Relaxed structures: GdPdAl

In GdPdAl, every Gd atom was replaced by La or Lu. Each began in the structure of GdPdAl, and the atoms and the lattice relaxed within its symmetry.

GdPdAl (Pnma), spin-polarized, relaxed in r2SCAN (VASP):
{"group": "Pnma", "cell": {"a": 7.004, "b": 4.434, "c": 7.778}, "sites": [["Al", "4c", 0.1402, 0.25, 0.4368], ["Gd", "4c", 0.0327, 0.25, 0.8211], ["Pd", "4c", 0.2246, 0.75, 0.6169]]}

GdPdAl (Pnma), spin-polarized, relaxed in HSE06 (our DFT code):
{"group": "Pnma", "cell": {"a": 6.973, "b": 4.486, "c": 7.773}, "sites": [["Al", "4c", 0.1403, 0.25, 0.4363], ["Gd", "4c", 0.0356, 0.25, 0.8208], ["Pd", "4c", 0.2256, 0.75, 0.6167]]}

LaPdAl (Pnma), relaxed in r2SCAN (VASP):
{"group": "Pnma", "cell": {"a": 7.307, "b": 4.613, "c": 7.816}, "sites": [["Al", "4c", 0.1364, 0.25, 0.4354], ["La", "4c", 0.0452, 0.25, 0.8295], ["Pd", "4c", 0.2127, 0.75, 0.6204]]}

LaPdAl (Pnma), relaxed in HSE06 (our DFT code):
{"group": "Pnma", "cell": {"a": 7.28, "b": 4.645, "c": 7.805}, "sites": [["Al", "4c", 0.1378, 0.25, 0.4335], ["La", "4c", 0.0469, 0.25, 0.8275], ["Pd", "4c", 0.2135, 0.75, 0.6175]]}

LuPdAl (Pnma), relaxed in PBEsol (our DFT code):
{"group": "Pnma", "cell": {"a": 6.661, "b": 4.351, "c": 7.656}, "sites": [["Al", "4c", 0.147, 0.25, 0.4381], ["Lu", "4c", 0.0293, 0.25, 0.818], ["Pd", "4c", 0.2333, 0.75, 0.6171]]}

LuPdAl (Pnma), relaxed in HSE06 (our DFT code):
{"group": "Pnma", "cell": {"a": 6.723, "b": 4.406, "c": 7.733}, "sites": [["Al", "4c", 0.145, 0.25, 0.4391], ["Lu", "4c", 0.032, 0.25, 0.8186], ["Pd", "4c", 0.2317, 0.75, 0.6195]]}

LaPdAl (Pnma), held on the lattice of GdPdAl, relaxed in PBEsol (our DFT code):
{"group": "Pnma", "cell": {"a": 6.911, "b": 4.405, "c": 7.735}, "sites": [["Al", "4c", 0.1352, 0.25, 0.4426], ["La", "4c", 0.041, 0.25, 0.8341], ["Pd", "4c", 0.2177, 0.75, 0.6282]]}

LaPdAl (Pnma), held on the lattice of GdPdAl, relaxed in r2SCAN (VASP):
{"group": "Pnma", "cell": {"a": 7.004, "b": 4.434, "c": 7.778}, "sites": [["Al", "4c", 0.1315, 0.25, 0.4435], ["La", "4c", 0.043, 0.25, 0.8352], ["Pd", "4c", 0.2175, 0.75, 0.6302]]}

LaPdAl (Pnma), held on the lattice of GdPdAl, relaxed in HSE06 (our DFT code):
{"group": "Pnma", "cell": {"a": 6.973, "b": 4.486, "c": 7.772}, "sites": [["Al", "4c", 0.1338, 0.25, 0.4404], ["La", "4c", 0.0449, 0.25, 0.8309], ["Pd", "4c", 0.2196, 0.75, 0.625]]}
